Computed properties of RePt3SSe7 (P3m1)

This crystal was derived from TaPt3SSe7 (P3m1; itself made from PtSe2 by substitution) by replacing Ta by Re.

VASP relaxed the cell in rev-vdW-DF2, with PBE PAW potentials (S, Se, Re, Pt), a 500 eV cutoff, Gaussian smearing of 0.1 eV. That geometry also served for SCAN (GPAW).

Computing times, on virtual CPUs of a shared server
Method | k-points | One run
rev-vdW-DF2 (VASP) | 10×10×2 | not given
SCAN (GPAW) | 10×10×2 | 14 min on 8 CPUs
One run is the wall time to compute the 12-atom cell from scratch, at fixed geometry with those k-points, plus any analysis of its bands, orbitals and charges, which differs between methods.

A machine-learned potential finds that this structure, once disturbed, distorts and gains at least 51 meV per atom. The density of states is a broadened average over interpolated bands, and can be 20% or more from the value at the Fermi level itself. The formation energy's elemental references include the S8 molecule.

The crystal is trigonal (P3m1). Its primitive cell in extended XYZ format, in Å:
12
Lattice="3.7205 0 0 -1.8603 3.2221 0 0 0 20.5777" pbc="T T T"
S 0 0 9.14
Se 0 0 3.805
Se 1.86 1.074 1.317
Se 1.86 1.074 6.455
Se 0 0 14.12
Se 1.86 1.074 11.64
Se 0 0 19.241
Se 1.86 1.074 16.77
Re 0 2.148 10.13
Pt 0 2.148 20.568
Pt 0 2.148 5.119
Pt 0 2.148 15.449

Property | Method and value
Formation energy (eV/atom) | rev-vdW-DF2 gives −0.281
Volume per atom (Å³) | rev-vdW-DF2 gives 20.56
Density of states within 0.4 eV of E_F (states/eV per atom) | rev-vdW-DF2 gives 0.42, SCAN gives 0.34

It has no band gap in rev-vdW-DF2, and the states at the Fermi level are mainly Re d and Se p. The tight-binding model GFN1-xTB disagrees on the density of states within 0.4 eV of E_F, giving 0.78 states/eV per atom.